Relaxed structures: Nb2W5C2N5

The amount of P in Nb2W5C2N5 was varied, by putting it in place of one N atom (site 3 of 3) in cells of 42 and 14 atoms. In each cell the atoms and the lattice relaxed.

P substituting for N (site 3 of 3) in Nb2W5C2N5 (P-6m2), 6.67% P, relaxed in r2SCAN (VASP):
{"group": "P-62m", "cell": {"a": 5.074, "c": 20.103}, "sites": [["C", "2e", 0, 0, 0.3547], ["C", "4h", "1/3", "2/3", 0.3535], ["N", "2d", "1/3", "2/3", 0.5], ["N", "2e", 0, 0, 0.0685], ["N", "2e", 0, 0, 0.2152], ["N", "4h", "1/3", "2/3", 0.0685], ["N", "4h", "1/3", "2/3", 0.2145], ["Nb", "6i", 0, 0.3335, 0.1421], ["P", "1b", 0, 0, 0.5], ["W", "3f", 0, 0.3334, 0], ["W", "6i", 0, 0.331, 0.2853], ["W", "6i", 0, 0.3507, 0.4246]]}

P substituting for N (site 3 of 3) in Nb2W5C2N5 (P-6m2), 6.67% P, relaxed in PBEsol (VASP):
{"group": "P-62m", "cell": {"a": 5.046, "c": 20.002}, "sites": [["C", "2e", 0, 0, 0.3548], ["C", "4h", "1/3", "2/3", 0.3532], ["N", "2d", "1/3", "2/3", 0.5], ["N", "2e", 0, 0, 0.0687], ["N", "2e", 0, 0, 0.2147], ["N", "4h", "1/3", "2/3", 0.0687], ["N", "4h", "1/3", "2/3", 0.2141], ["Nb", "6i", 0, 0.3335, 0.1419], ["P", "1b", 0, 0, 0.5], ["W", "3f", 0, 0.3333, 0], ["W", "6i", 0, 0.3312, 0.2848], ["W", "6i", 0, 0.3516, 0.4246]]}

P substituting for N (site 3 of 3) in Nb2W5C2N5 (P-6m2), 20% P, relaxed in r2SCAN (VASP):
14
Lattice="2.9504 0 0 -1.4752 2.5551 0 0 0 20.4649" pbc="T T T"
W 0 0 0
N 1.475 0.852 1.371
Nb 0 0 2.847
N 1.475 0.852 4.284
W 0 0 5.717
C 1.475 0.852 7.071
W 0 0 8.524
P 1.475 0.852 10.232
W 0 0 11.941
C 1.475 0.852 13.394
W 0 0 14.748
N 1.475 0.852 16.181
Nb 0 0 17.618
N 1.475 0.852 19.094

P substituting for N (site 3 of 3) in Nb2W5C2N5 (P-6m2), 20% P, relaxed in PBEsol (VASP):
14
Lattice="2.9322 0 0 -1.4661 2.5394 0 0 0 20.3926" pbc="T T T"
W 0 0 0
N 1.466 0.846 1.368
Nb 0 0 2.828
N 1.466 0.846 4.257
W 0 0 5.678
C 1.466 0.846 7.035
W 0 0 8.475
P 1.466 0.846 10.196
W 0 0 11.917
C 1.466 0.846 13.357
W 0 0 14.714
N 1.466 0.846 16.136
Nb 0 0 17.564
N 1.466 0.846 19.025
